Relaxed structures: MgY3Ag4

In MgY3Ag4, one Y atom in 12 (site 3 of 3) was replaced by Sc or Sr. All runs used one cell of 32 atoms, in which the atoms and the lattice relaxed.

MgY3Ag4 (P4/mmm), relaxed in r2SCAN+SOC:
{"group": "P4/mmm", "cell": {"a": 5.017, "c": 7.166}, "sites": [["Ag", "4i", 0, 0.5, 0.2574], ["Mg", "1d", 0.5, 0.5, 0.5], ["Y", "1a", 0, 0, 0], ["Y", "1b", 0, 0, 0.5], ["Y", "1c", 0.5, 0.5, 0]]}

Sc substituting for Y (site 3 of 3) in MgY3Ag4 (P4/mmm), 1 in 12, relaxed in r2SCAN:
{"group": "I4/mmm", "cell": {"a": 9.998, "c": 14.298}, "sites": [["Ag", "16n", 0, 0.2389, 0.3743], ["Ag", "16n", 0, 0.2487, 0.1284], ["Mg", "4d", 0, 0.5, 0.25], ["Mg", "4e", 0, 0, 0.2507], ["Sc", "2b", 0, 0, 0.5], ["Y", "2a", 0, 0, 0], ["Y", "4c", 0, 0.5, 0], ["Y", "8f", 0.25, 0.25, 0.25], ["Y", "8h", 0.2486, 0.2486, 0.5]]}

Sc substituting for Y (site 3 of 3) in MgY3Ag4 (P4/mmm), 1 in 12, relaxed in PBEsol:
{"group": "I4/mmm", "cell": {"a": 9.901, "c": 14.112}, "sites": [["Ag", "16n", 0, 0.2391, 0.1255], ["Ag", "16n", 0, 0.2487, 0.3715], ["Mg", "4d", 0, 0.5, 0.25], ["Mg", "4e", 0, 0, 0.2497], ["Sc", "2a", 0, 0, 0], ["Y", "2b", 0, 0, 0.5], ["Y", "4c", 0, 0.5, 0], ["Y", "8f", 0.25, 0.25, 0.25], ["Y", "8h", 0.249, 0.249, 0]]}

Sc substituting for Y (site 3 of 3) in MgY3Ag4 (P4/mmm), 1 in 12, relaxed in r2SCAN+SOC:
{"group": "I4/mmm", "cell": {"a": 9.996, "c": 14.291}, "sites": [["Ag", "16n", 0, 0.2388, 0.1257], ["Ag", "16n", 0, 0.2487, 0.3715], ["Mg", "4d", 0, 0.5, 0.25], ["Mg", "4e", 0, 0, 0.2493], ["Sc", "2a", 0, 0, 0], ["Y", "2b", 0, 0, 0.5], ["Y", "4c", 0, 0.5, 0], ["Y", "8f", 0.25, 0.25, 0.25], ["Y", "8h", 0.2486, 0.2486, 0]]}

Sc substituting for Y (site 3 of 3) in MgY3Ag4 (P4/mmm), 1 in 12, relaxed in HSE06:
{"group": "I4/mmm", "cell": {"a": 10.053, "c": 14.402}, "sites": [["Ag", "16n", 0, 0.2396, 0.3745], ["Ag", "16n", 0, 0.2491, 0.1282], ["Mg", "4d", 0, 0.5, 0.25], ["Mg", "4e", 0, 0, 0.2509], ["Sc", "2b", 0, 0, 0.5], ["Y", "2a", 0, 0, 0], ["Y", "4c", 0, 0.5, 0], ["Y", "8f", 0.25, 0.25, 0.25], ["Y", "8h", 0.2484, 0.2484, 0.5]]}

Sr substituting for Y (site 3 of 3) in MgY3Ag4 (P4/mmm), 1 in 12, relaxed in r2SCAN:
{"group": "I4/mmm", "cell": {"a": 10.093, "c": 14.36}, "sites": [["Ag", "16n", 0, 0.2512, 0.1283], ["Ag", "16n", 0, 0.2636, 0.367], ["Mg", "4d", 0, 0.5, 0.25], ["Mg", "4e", 0, 0, 0.2478], ["Sr", "2b", 0, 0, 0.5], ["Y", "2a", 0, 0, 0], ["Y", "4c", 0, 0.5, 0], ["Y", "8f", 0.25, 0.25, 0.25], ["Y", "8h", 0.2496, 0.2496, 0.5]]}

Sr substituting for Y (site 3 of 3) in MgY3Ag4 (P4/mmm), 1 in 12, relaxed in PBEsol:
{"group": "I4/mmm", "cell": {"a": 9.994, "c": 14.157}, "sites": [["Ag", "16n", 0, 0.2511, 0.3719], ["Ag", "16n", 0, 0.2631, 0.133], ["Mg", "4d", 0, 0.5, 0.25], ["Mg", "4e", 0, 0, 0.2514], ["Sr", "2a", 0, 0, 0], ["Y", "2b", 0, 0, 0.5], ["Y", "4c", 0, 0.5, 0], ["Y", "8f", 0.25, 0.25, 0.25], ["Y", "8h", 0.2491, 0.2491, 0]]}

Sr substituting for Y (site 3 of 3) in MgY3Ag4 (P4/mmm), 1 in 12, relaxed in r2SCAN+SOC:
{"group": "I4/mmm", "cell": {"a": 10.092, "c": 14.35}, "sites": [["Ag", "16n", 0, 0.2513, 0.1284], ["Ag", "16n", 0, 0.2638, 0.367], ["Mg", "4d", 0, 0.5, 0.25], ["Mg", "4e", 0, 0, 0.248], ["Sr", "2b", 0, 0, 0.5], ["Y", "2a", 0, 0, 0], ["Y", "4c", 0, 0.5, 0], ["Y", "8f", 0.25, 0.25, 0.25], ["Y", "8h", 0.2496, 0.2496, 0.5]]}
